Relaxed structures: Ca2PbI6

In Ca2PbI6, every I atom was replaced by Cl or Br. Each began in the structure of Ca2PbI6, and the atoms and the lattice relaxed within its symmetry.

Ca2PbI6 (P-31m), relaxed in rev-vdW-DF2 (VASP):
{"group": "P-31m", "cell": {"a": 7.816, "c": 6.959}, "sites": [["Ca", "2c", "1/3", "2/3", 0], ["I", "6k", 0, 0.3441, 0.2593], ["Pb", "1a", 0, 0, 0]]}

Ca2PbI6 (P-31m), relaxed in vdW-DF3-opt2 (Quantum ESPRESSO):
{"group": "P-31m", "cell": {"a": 7.801, "c": 6.941}, "sites": [["Ca", "2c", "1/3", "2/3", 0], ["I", "6k", 0, 0.3443, 0.2594], ["Pb", "1a", 0, 0, 0]]}

Ca2PbI6 (P-31m), relaxed in LDA (Quantum ESPRESSO):
{"group": "P-31m", "cell": {"a": 7.627, "c": 6.739}, "sites": [["Ca", "2c", "1/3", "2/3", 0], ["I", "6k", 0, 0.3442, 0.2635], ["Pb", "1a", 0, 0, 0]]}

Ca2PbI6 (P-31m), relaxed in PBEsol+D3(BJ) (SIESTA):
{"group": "P-31m", "cell": {"a": 7.593, "c": 6.671}, "sites": [["Ca", "2c", "1/3", "2/3", 0], ["I", "6k", 0, 0.3448, 0.2724], ["Pb", "1a", 0, 0, 0]]}

Ca2PbCl6 (P-31m), relaxed in rev-vdW-DF2 (VASP):
{"group": "P-31m", "cell": {"a": 7.204, "c": 5.746}, "sites": [["Ca", "2c", "1/3", "2/3", 0], ["Cl", "6k", 0, 0.3495, 0.2503], ["Pb", "1a", 0, 0, 0]]}

Ca2PbCl6 (P-31m), relaxed in r2SCAN+D3(BJ) (VASP):
{"group": "P-31m", "cell": {"a": 7.212, "c": 5.743}, "sites": [["Ca", "2c", "1/3", "2/3", 0], ["Cl", "6k", 0, 0.3484, 0.2484], ["Pb", "1a", 0, 0, 0]]}

Ca2PbCl6 (P-31m), relaxed in LDA (Quantum ESPRESSO):
{"group": "P-31m", "cell": {"a": 7.05, "c": 5.574}, "sites": [["Ca", "2c", "1/3", "2/3", 0], ["Cl", "6k", 0, 0.3497, 0.2533], ["Pb", "1a", 0, 0, 0]]}

Ca2PbCl6 (P-31m), relaxed in PBEsol+D3(BJ) (SIESTA):
{"group": "P-31m", "cell": {"a": 7.124, "c": 5.452}, "sites": [["Ca", "2c", "1/3", "2/3", 0], ["Cl", "6k", 0, 0.3497, 0.2616], ["Pb", "1a", 0, 0, 0]]}

Ca2PbBr6 (P-31m), relaxed in HSE06+D3 (VASP):
{"group": "P-31m", "cell": {"a": 7.505, "c": 6.412}, "sites": [["Br", "6k", 0, 0.346, 0.2447], ["Ca", "2c", "1/3", "2/3", 0], ["Pb", "1a", 0, 0, 0]]}

Ca2PbBr6 (P-31m), relaxed in rev-vdW-DF2 (VASP):
{"group": "P-31m", "cell": {"a": 7.436, "c": 6.267}, "sites": [["Br", "6k", 0, 0.3478, 0.2554], ["Ca", "2c", "1/3", "2/3", 0], ["Pb", "1a", 0, 0, 0]]}

Ca2PbBr6 (P-31m), relaxed in r2SCAN+D3(BJ) (VASP):
{"group": "P-31m", "cell": {"a": 7.447, "c": 6.272}, "sites": [["Br", "6k", 0, 0.3466, 0.2528], ["Ca", "2c", "1/3", "2/3", 0], ["Pb", "1a", 0, 0, 0]]}

Ca2PbBr6 (P-31m), relaxed in vdW-DF3-opt2 (Quantum ESPRESSO):
{"group": "P-31m", "cell": {"a": 7.415, "c": 6.242}, "sites": [["Br", "6k", 0, 0.348, 0.256], ["Ca", "2c", "1/3", "2/3", 0], ["Pb", "1a", 0, 0, 0]]}

Ca2PbBr6 (P-31m), relaxed in LDA (Quantum ESPRESSO):
{"group": "P-31m", "cell": {"a": 7.26, "c": 6.061}, "sites": [["Br", "6k", 0, 0.348, 0.2596], ["Ca", "2c", "1/3", "2/3", 0], ["Pb", "1a", 0, 0, 0]]}

Ca2PbBr6 (P-31m), relaxed in PBEsol+D3(BJ) (SIESTA):
{"group": "P-31m", "cell": {"a": 7.291, "c": 5.972}, "sites": [["Br", "6k", 0, 0.3484, 0.268], ["Ca", "2c", "1/3", "2/3", 0], ["Pb", "1a", 0, 0, 0]]}
